Y4HfZrC6 (C2/m)

This crystal was derived from Y2ZrN3 (P-3m1) by replacing N by C, then replacing 50% of the Zr by Hf in an ordered pattern.

VASP relaxed the cell in r2SCAN, with PBE PAW potentials (C, Y_sv, Zr_sv, Hf_pv), a 520 eV cutoff, Gaussian smearing of 0.1 eV. A copy was also relaxed with PBEsol (VASP) and the machine-learned potential PET-MAD-S 1.6.

Computing times, on virtual CPUs of a shared Intel Xeon server
Method | k-points | One run
r2SCAN (VASP) | 9×9×9 | not given
r2SCAN (GPAW) | 9×9×9 | 62 min on 8 CPUs
PBEsol (VASP) | 9×9×9 | not given
OFR2 (VASP) | 9×9×9 | not given
PET-MAD-S 1.6 | n/a | under 1 s on 1 CPU
One run is the wall time to compute the 12-atom cell from scratch, at fixed geometry with those k-points, plus any analysis of its bands, orbitals and charges, which differs between methods.

The formation energy's elemental references include diamond-cubic C. The density of states is a broadened average over interpolated bands, and can be 20% or more from the value at the Fermi level itself. The k-mesh alone can make changes of about 3% in the density of states, so its trend here is hardly resolved.

{"space_group": "C2/m (No. 12)", "abc_angstrom": [18.292, 3.478, 6.014], "angles": [90, 109.16, 90], "sites": [["C", "4i", 0.2504, 0, 0.2499], ["C", "4i", 0.4281, 0, 0.092], ["C", "4i", 0.0725, 0, 0.403], ["Y", "4i", 0.1636, 0, 0.8307], ["Y", "4i", 0.6639, 0, 0.33], ["Hf", "2a", 0, 0, 0], ["Zr", "2d", 0, 0.5, 0.5]]}

At 0 K, PET-MAD-S 1.6 finds no imaginary vibration in a supercell of 24 atoms.

Method | Formation energy (eV/atom) | Volume per atom (Å³) | Bulk modulus (GPa) | Density of states within 0.4 eV of E_F (states/eV per atom)
r2SCAN | −0.473 | 15.06 | n/a | 0.60
PBEsol | −0.328 | 14.60 | n/a | 0.62
PET-MAD-S 1.6 | −0.433 | 15.23 | 135 | n/a

It has no band gap in r2SCAN, and the states at the Fermi level are mainly C p and Y d.